Relaxed structures: ScRhCu4

One point defect at a time was put into ScRhCu4: Sc-on-Cu antisite; Rh-on-Cu antisite; Sc-on-Rh antisite. The perfect cell has 24 atoms. Its lattice was held, and the atoms relaxed.

A neutral Sc-on-Cu antisite in ScRhCu4 (F-43m), 24-atom cell, relaxed in r2SCAN:
{"group": "R3m", "cell": {"a": 9.639, "c": 11.805}, "sites": [["Cu", "9b", 0.0849, 0.1699, 0.5484], ["Cu", "9b", 0.1683, 0.0841, 0.2038], ["Cu", "9b", 0.1687, 0.3373, 0.7095], ["Cu", "18c", 0.0015, 0.2511, 0.8749], ["Rh", "3a", 0, 0, 0.7492], ["Rh", "9b", 0.171, 0.342, 0.0805], ["Sc", "3a", 0, 0, 0.3786], ["Sc", "3a", 0, 0, 0.9969], ["Sc", "9b", 0.1742, 0.3483, 0.333]]}

A neutral Sc-on-Cu antisite in ScRhCu4 (F-43m), 24-atom cell, relaxed in PBEsol:
{"group": "R3m", "cell": {"a": 9.588, "c": 11.743}, "sites": [["Cu", "9b", 0.0847, 0.1694, 0.5481], ["Cu", "9b", 0.1682, 0.0841, 0.2041], ["Cu", "9b", 0.1686, 0.3371, 0.7094], ["Cu", "18c", 0.0014, 0.251, 0.8749], ["Rh", "3a", 0, 0, 0.7493], ["Rh", "9b", 0.1705, 0.3411, 0.0808], ["Sc", "3a", 0, 0, 0.3782], ["Sc", "3a", 0, 0, 0.9974], ["Sc", "9b", 0.174, 0.3479, 0.333]]}

A neutral Rh-on-Cu antisite in ScRhCu4 (F-43m), 24-atom cell, relaxed in r2SCAN:
{"group": "R3m", "cell": {"a": 9.639, "c": 11.805}, "sites": [["Cu", "9b", 0.0833, 0.1666, 0.5465], ["Cu", "9b", 0.1668, 0.3336, 0.7085], ["Cu", "9b", 0.1685, 0.0843, 0.2037], ["Cu", "18c", 0.0004, 0.25, 0.8743], ["Rh", "3a", 0, 0, 0.3754], ["Rh", "3a", 0, 0, 0.7506], ["Rh", "9b", 0.0037, 0.5019, 0.7501], ["Sc", "3a", 0, 0, 0], ["Sc", "9b", 0.0056, 0.5028, 0.0007]]}

A neutral Rh-on-Cu antisite in ScRhCu4 (F-43m), 24-atom cell, relaxed in PBEsol:
{"group": "R3m", "cell": {"a": 9.588, "c": 11.743}, "sites": [["Cu", "9b", 0.0833, 0.1667, 0.5465], ["Cu", "9b", 0.1668, 0.3337, 0.7085], ["Cu", "9b", 0.1684, 0.0842, 0.2037], ["Cu", "18c", 0.0004, 0.25, 0.8743], ["Rh", "3a", 0, 0, 0.3754], ["Rh", "3a", 0, 0, 0.7507], ["Rh", "9b", 0.0022, 0.5011, 0.75], ["Sc", "3a", 0, 0, 0], ["Sc", "9b", 0.0052, 0.5026, 0.0007]]}

A neutral Sc-on-Rh antisite in ScRhCu4 (F-43m), 24-atom cell, relaxed in r2SCAN:
{"group": "P-43m", "cell": {"a": 6.816}, "sites": [["Cu", "4e", 0.3739, 0.3739, 0.3739], ["Cu", "12i", 0.1245, 0.1245, 0.3738], ["Rh", "3c", 0, 0.5, 0.5], ["Sc", "1a", 0, 0, 0], ["Sc", "4e", 0.2626, 0.2626, 0.7374]]}

A neutral Sc-on-Rh antisite in ScRhCu4 (F-43m), 24-atom cell, relaxed in PBEsol:
{"group": "P-43m", "cell": {"a": 6.78}, "sites": [["Cu", "4e", 0.374, 0.374, 0.374], ["Cu", "12i", 0.1247, 0.1247, 0.374], ["Rh", "3c", 0, 0.5, 0.5], ["Sc", "1a", 0, 0, 0], ["Sc", "4e", 0.2623, 0.2623, 0.7377]]}
